Cubic MoPdNi4 from first principles

This crystal was built from WPdNi4 (F-43m) by replacing W by Mo.

The geometry is from r2SCAN (our DFT code, 500 eV cutoff) under symmetry constraints. Values from the hybrid HSE06 (our DFT code), PBEsol (our DFT code) and the machine-learned potential PET-OMat-S follow a separate relaxation.

Computing times, on virtual CPUs of a shared Intel Xeon server
Method | k-points | One run
r2SCAN (our DFT code) | 10×10×10 | 63 s on 1 CPU
r2SCAN (VASP) | 10×10×10 | not given
PBEsol (our DFT code) | 10×10×10 | 45 s on 1 CPU
r2SCAN+rVV10 (VASP) | 10×10×10 | not given
MS-PBEl (VASP) | 10×10×10 | not given
HSE12 (our DFT code) | 8×8×8 | 65 s on 6 CPUs
HSE06 (our DFT code) | 8×8×8 | 77 s on 6 CPUs
RPA@PBEsol (VASP) | n/a | not given
PET-OMat-S | n/a | under 1 s on 1 CPU
PBEsol+DMFT (w2dynamics) | 16×16×16 | not given
One run is the wall time to compute the 6-atom cell from scratch, at fixed geometry with those k-points, plus any analysis of its bands, orbitals and charges, which differs between methods. The RPA's time for a cell covers about twenty starts of its program, on the primitive cell and several k-meshes, which count as one run. DMFT's k-points and times are for primitive cells, which can have fewer atoms, and one run covers its bands and all the iterations of its loop.

The properties listed below are for a state with no moment on Ni. HSE06 tends to make a metal's bands too wide and its moments too large, so a GGA is often nearer to measurement. The density of states is a broadened average over interpolated bands, and can be 20% or more from the value at the Fermi level itself.

Property | r2SCAN | HSE06 | PBEsol | PET-OMat-S
Formation energy (eV/atom) | −0.025 | 0.124 | −0.085 | −0.060
Volume per atom (Å³) | 11.81 | 11.72 | 11.69 | 12.10
Bulk modulus (GPa) | n/a | n/a | 253 | 216
Density of states at E_F (states/eV per atom) | 0.88 | 0.53 | 0.91 | n/a
Shear modulus (GPa) | n/a | n/a | 118 | 105
Debye temperature from elasticity (K) | n/a | n/a | 495 | 469
Highest phonon at Γ (cm⁻¹) | 440 | 439 | 448 | 432

It has no band gap in r2SCAN, and the states at the Fermi level are mainly Ni d. It has none in HSE12 or HSE06 either. The force field EAM disagrees on the shear modulus, giving 66 GPa. Dynamical mean-field theory (PBEsol+DMFT in w2dynamics; U = 3.2 eV and J = 0.53 eV on Mo d; U = 8.5 eV and J = 0.93 eV on Ni d; U = 5.1 eV and J = 0.7 eV on Pd d) describes the paramagnet at 600 K. Such results depend on U and J. The paramagnet is a Fermi liquid. It has a mass enhancement of 1.6 and no large unscreened d moment.

At 0 K, r2SCAN finds no imaginary vibration at the zone centre, though the hybrid HSE12 in our DFT code finds it unstable, with imaginary vibration at the zone centre (down to 122i cm⁻¹). The RPA's numerical error is about 5 meV per atom in a crystal with a clear gap and 15 in one without (40 in a magnetic metal), or at times three times that, so it doesn't resolve smaller differences. Its formation energies count from magnetic elements whose own energies can be 0.1 to 0.2 eV per atom off. In RPA@PBEsol (VASP), at the r2SCAN geometry and so with some strain energy, this crystal's formation energy from the elements is −0.049 eV/atom.

data_MoPdNi4
_symmetry_space_group_name_H-M 'F-43m'
_symmetry_Int_Tables_number 216
_cell_length_a 6.569
_cell_length_b 6.569
_cell_length_c 6.569
_cell_angle_alpha 90
_cell_angle_beta 90
_cell_angle_gamma 90
loop_
_atom_site_label
_atom_site_fract_x
_atom_site_fract_y
_atom_site_fract_z
Ni1 0.1253 0.1253 0.6253
Pd1 0.25 0.25 0.25
Mo1 0 0 0